Relaxed structures: Si3N4

In Si3N4, one N atom in 16 was replaced by C, O or Se. All runs used one cell of 28 atoms, in which the atoms and the lattice relaxed.

O substituting for N in Si3N4 (I-43d), 1 in 16, spin-polarized, relaxed in PBEsol (VASP):
{"group": "R3", "cell": {"a": 9.162, "c": 11.191}, "sites": [["N", "3a", 0, 0, 0.0347], ["N", "3a", 0, 0, 0.5286], ["N", "3a", 0, 0, 0.783], ["N", "9b", 0.1455, 0.3539, 0.8218], ["N", "9b", 0.1458, 0.7917, 0.5728], ["N", "9b", 0.1462, 0.7913, 0.0728], ["N", "9b", 0.1463, 0.3546, 0.3231], ["O", "3a", 0, 0, 0.2833], ["Si", "9b", 0.1598, 0.4503, 0.9578], ["Si", "9b", 0.1662, 0.7076, 0.2084], ["Si", "9b", 0.1665, 0.7078, 0.7081], ["Si", "9b", 0.1678, 0.4594, 0.4586]]}

Se substituting for N in Si3N4 (I-43d), 1 in 16, spin-polarized, relaxed in PBEsol (VASP):
{"group": "R3", "cell": {"a": 9.345, "c": 11.312}, "sites": [["N", "3a", 0, 0, 0.0261], ["N", "3a", 0, 0, 0.5315], ["N", "3a", 0, 0, 0.7824], ["N", "9b", 0.1333, 0.3407, 0.8194], ["N", "9b", 0.1356, 0.7944, 0.0774], ["N", "9b", 0.1427, 0.7887, 0.5716], ["N", "9b", 0.1494, 0.3646, 0.3227], ["Se", "3a", 0, 0, 0.2768], ["Si", "9b", 0.1258, 0.4056, 0.9619], ["Si", "9b", 0.1666, 0.7075, 0.2073], ["Si", "9b", 0.1749, 0.7174, 0.709], ["Si", "9b", 0.1775, 0.4627, 0.4584]]}
